Relaxed structures: HfTiSb

In HfTiSb, every Hf atom was replaced by Zr, Nb or Ta. Each began in the structure of HfTiSb, and the atoms and the lattice relaxed within its symmetry.

HfTiSb (P4/nmm), relaxed in LDA (VASP):
{"group": "P4/nmm", "origin": 2, "cell": {"a": 3.846, "c": 7.753}, "sites": [["Hf", "2c", 0.25, 0.25, 0.6297], ["Sb", "2c", 0.25, 0.25, 0.2565], ["Ti", "2a", 0.25, 0.75, 0]]}

HfTiSb (P4/nmm), relaxed in r2SCAN+D3(BJ)-ATM (our DFT code):
{"group": "P4/nmm", "origin": 2, "cell": {"a": 3.902, "c": 7.82}, "sites": [["Hf", "2c", 0.25, 0.25, 0.6306], ["Sb", "2c", 0.25, 0.25, 0.2566], ["Ti", "2a", 0.25, 0.75, 0]]}

HfTiSb (P4/nmm), relaxed in HSE06 (our DFT code):
{"group": "P4/nmm", "origin": 2, "cell": {"a": 3.904, "c": 7.865}, "sites": [["Hf", "2c", 0.25, 0.25, 0.6285], ["Sb", "2c", 0.25, 0.25, 0.2537], ["Ti", "2a", 0.25, 0.75, 0]]}

HfTiSb (P4/nmm), relaxed in HSE12s (our DFT code):
{"group": "P4/nmm", "origin": 2, "cell": {"a": 3.904, "c": 7.865}, "sites": [["Hf", "2c", 0.25, 0.25, 0.6287], ["Sb", "2c", 0.25, 0.25, 0.2537], ["Ti", "2a", 0.25, 0.75, 0]]}

ZrTiSb (P4/nmm), relaxed in PBEsol (our DFT code):
{"group": "P4/nmm", "origin": 2, "cell": {"a": 3.908, "c": 7.827}, "sites": [["Sb", "2c", 0.25, 0.25, 0.2557], ["Ti", "2a", 0.25, 0.75, 0], ["Zr", "2c", 0.25, 0.25, 0.6332]]}

ZrTiSb (P4/nmm), relaxed in LDA (VASP):
{"group": "P4/nmm", "origin": 2, "cell": {"a": 3.877, "c": 7.797}, "sites": [["Sb", "2c", 0.25, 0.25, 0.2552], ["Ti", "2a", 0.25, 0.75, 0], ["Zr", "2c", 0.25, 0.25, 0.6324]]}

ZrTiSb (P4/nmm), relaxed in r2SCAN+D3(BJ)-ATM (our DFT code):
{"group": "P4/nmm", "origin": 2, "cell": {"a": 3.934, "c": 7.867}, "sites": [["Sb", "2c", 0.25, 0.25, 0.2552], ["Ti", "2a", 0.25, 0.75, 0], ["Zr", "2c", 0.25, 0.25, 0.633]]}

ZrTiSb (P4/nmm), relaxed in HSE06 (our DFT code):
{"group": "P4/nmm", "origin": 2, "cell": {"a": 3.925, "c": 7.899}, "sites": [["Sb", "2c", 0.25, 0.25, 0.2533], ["Ti", "2a", 0.25, 0.75, 0], ["Zr", "2c", 0.25, 0.25, 0.6306]]}

ZrTiSb (P4/nmm), relaxed in HSE12s (our DFT code):
{"group": "P4/nmm", "origin": 2, "cell": {"a": 3.923, "c": 7.899}, "sites": [["Sb", "2c", 0.25, 0.25, 0.2533], ["Ti", "2a", 0.25, 0.75, 0], ["Zr", "2c", 0.25, 0.25, 0.6306]]}

NbTiSb (P4/nmm), unstable to distortion according to a learned potential, relaxed in PBEsol (our DFT code):
{"group": "P4/nmm", "origin": 2, "cell": {"a": 3.839, "c": 7.522}, "sites": [["Nb", "2c", 0.25, 0.25, 0.638], ["Sb", "2c", 0.25, 0.25, 0.2659], ["Ti", "2a", 0.25, 0.75, 0]]}

NbTiSb (P4/nmm), unstable to distortion according to a learned potential, relaxed in LDA (VASP):
{"group": "P4/nmm", "origin": 2, "cell": {"a": 3.808, "c": 7.525}, "sites": [["Nb", "2c", 0.25, 0.25, 0.636], ["Sb", "2c", 0.25, 0.25, 0.2644], ["Ti", "2a", 0.25, 0.75, 0]]}

NbTiSb (P4/nmm), unstable to distortion according to a learned potential, relaxed in r2SCAN+D3(BJ)-ATM (our DFT code):
{"group": "P4/nmm", "origin": 2, "cell": {"a": 3.858, "c": 7.56}, "sites": [["Nb", "2c", 0.25, 0.25, 0.6365], ["Sb", "2c", 0.25, 0.25, 0.2653], ["Ti", "2a", 0.25, 0.75, 0]]}

NbTiSb (P4/nmm), unstable to distortion according to a learned potential, relaxed in HSE06 (our DFT code):
{"group": "P4/nmm", "origin": 2, "cell": {"a": 3.833, "c": 7.625}, "sites": [["Nb", "2c", 0.25, 0.25, 0.6315], ["Sb", "2c", 0.25, 0.25, 0.2636], ["Ti", "2a", 0.25, 0.75, 0]]}

NbTiSb (P4/nmm), unstable to distortion according to a learned potential, relaxed in HSE12s (our DFT code):
{"group": "P4/nmm", "origin": 2, "cell": {"a": 3.829, "c": 7.619}, "sites": [["Nb", "2c", 0.25, 0.25, 0.6308], ["Sb", "2c", 0.25, 0.25, 0.2635], ["Ti", "2a", 0.25, 0.75, 0]]}

TaTiSb (P4/nmm), unstable to distortion according to a learned potential, relaxed in PBEsol (our DFT code):
{"group": "P4/nmm", "origin": 2, "cell": {"a": 3.846, "c": 7.445}, "sites": [["Sb", "2c", 0.25, 0.25, 0.2659], ["Ta", "2c", 0.25, 0.25, 0.6386], ["Ti", "2a", 0.25, 0.75, 0]]}

TaTiSb (P4/nmm), unstable to distortion according to a learned potential, relaxed in LDA (VASP):
{"group": "P4/nmm", "origin": 2, "cell": {"a": 3.809, "c": 7.455}, "sites": [["Sb", "2c", 0.25, 0.25, 0.2645], ["Ta", "2c", 0.25, 0.25, 0.6356], ["Ti", "2a", 0.25, 0.75, 0]]}

TaTiSb (P4/nmm), unstable to distortion according to a learned potential, relaxed in r2SCAN+D3(BJ)-ATM (our DFT code):
{"group": "P4/nmm", "origin": 2, "cell": {"a": 3.849, "c": 7.514}, "sites": [["Sb", "2c", 0.25, 0.25, 0.2649], ["Ta", "2c", 0.25, 0.25, 0.6346], ["Ti", "2a", 0.25, 0.75, 0]]}

TaTiSb (P4/nmm), unstable to distortion according to a learned potential, relaxed in HSE06 (our DFT code):
{"group": "P4/nmm", "origin": 2, "cell": {"a": 3.843, "c": 7.543}, "sites": [["Sb", "2c", 0.25, 0.25, 0.2635], ["Ta", "2c", 0.25, 0.25, 0.6323], ["Ti", "2a", 0.25, 0.75, 0]]}

TaTiSb (P4/nmm), unstable to distortion according to a learned potential, relaxed in HSE12s (our DFT code):
{"group": "P4/nmm", "origin": 2, "cell": {"a": 3.837, "c": 7.55}, "sites": [["Sb", "2c", 0.25, 0.25, 0.2632], ["Ta", "2c", 0.25, 0.25, 0.6312], ["Ti", "2a", 0.25, 0.75, 0]]}

TaTiSb (P4/nmm), held on the lattice of HfTiSb, relaxed in r2SCAN (our DFT code):
{"group": "P4/nmm", "origin": 2, "cell": {"a": 3.918, "c": 7.846}, "sites": [["Sb", "2c", 0.25, 0.25, 0.2639], ["Ta", "2c", 0.25, 0.25, 0.6276], ["Ti", "2a", 0.25, 0.75, 0]]}

TaTiSb (P4/nmm), held on the lattice of HfTiSb, relaxed in PBEsol (our DFT code):
{"group": "P4/nmm", "origin": 2, "cell": {"a": 3.882, "c": 7.784}, "sites": [["Sb", "2c", 0.25, 0.25, 0.2639], ["Ta", "2c", 0.25, 0.25, 0.6295], ["Ti", "2a", 0.25, 0.75, 0]]}

TaTiSb (P4/nmm), held on the lattice of HfTiSb, relaxed in LDA (VASP):
{"group": "P4/nmm", "origin": 2, "cell": {"a": 3.846, "c": 7.753}, "sites": [["Sb", "2c", 0.25, 0.25, 0.2631], ["Ta", "2c", 0.25, 0.25, 0.6284], ["Ti", "2a", 0.25, 0.75, 0]]}

TaTiSb (P4/nmm), held on the lattice of HfTiSb, relaxed in r2SCAN+D3(BJ)-ATM (our DFT code):
{"group": "P4/nmm", "origin": 2, "cell": {"a": 3.902, "c": 7.82}, "sites": [["Sb", "2c", 0.25, 0.25, 0.2637], ["Ta", "2c", 0.25, 0.25, 0.6277], ["Ti", "2a", 0.25, 0.75, 0]]}

TaTiSb (P4/nmm), held on the lattice of HfTiSb, relaxed in HSE06 (our DFT code):
{"group": "P4/nmm", "origin": 2, "cell": {"a": 3.904, "c": 7.863}, "sites": [["Sb", "2c", 0.25, 0.25, 0.2628], ["Ta", "2c", 0.25, 0.25, 0.6257], ["Ti", "2a", 0.25, 0.75, 0]]}

TaTiSb (P4/nmm), held on the lattice of HfTiSb, relaxed in HSE12s (our DFT code):
{"group": "P4/nmm", "origin": 2, "cell": {"a": 3.904, "c": 7.864}, "sites": [["Sb", "2c", 0.25, 0.25, 0.2627], ["Ta", "2c", 0.25, 0.25, 0.6248], ["Ti", "2a", 0.25, 0.75, 0]]}
